Relaxed structures: Ta2NbC3

Films of Ta2NbC3 with (001) faces were cut to different thicknesses. Each has the bulk's composition, and bare surfaces. The in-plane lattice was held at the bulk's, and all atoms relaxed.

The (001) surface of Ta2NbC3 (I4/mmm), 6.7 Å film, relaxed in PBE (VASP):
6
Lattice="3.1646 0 0 0 3.1646 0 0 0 17.5391" pbc="T T F"
C 1.582 1.582 6.435
Ta 0 0 6.681
C 0 0 8.77
Nb 1.582 1.582 8.77
Ta 0 0 10.858
C 1.582 1.582 11.105

The (001) surface of Ta2NbC3 (I4/mmm), 13.5 Å film, relaxed in PBE (VASP):
12
Lattice="3.1646 0 0 0 3.1646 0 0 0 24.2756" pbc="T T F"
C 1.582 1.582 6.465
Ta 0 0 6.673
C 0 0 8.75
Nb 1.582 1.582 8.811
Ta 0 0 10.977
C 1.582 1.582 11.051
C 0 0 13.225
Ta 1.582 1.582 13.298
Nb 0 0 15.464
C 1.582 1.582 15.525
Ta 1.582 1.582 17.603
C 0 0 17.81

The (001) surface of Ta2NbC3 (I4/mmm), 20.2 Å film, relaxed in PBE (VASP):
18
Lattice="3.1646 0 0 0 3.1646 0 0 0 31.0121" pbc="T T F"
C 1.582 1.582 6.466
Ta 0 0 6.672
C 0 0 8.754
Nb 1.582 1.582 8.813
Ta 0 0 10.987
C 1.582 1.582 11.049
C 0 0 13.234
Ta 1.582 1.582 13.307
Nb 0 0 15.506
C 1.582 1.582 15.506
Ta 1.582 1.582 17.705
C 0 0 17.778
Ta 0 0 20.025
C 1.582 1.582 19.963
Nb 1.582 1.582 22.199
C 0 0 22.258
Ta 0 0 24.34
C 1.582 1.582 24.546
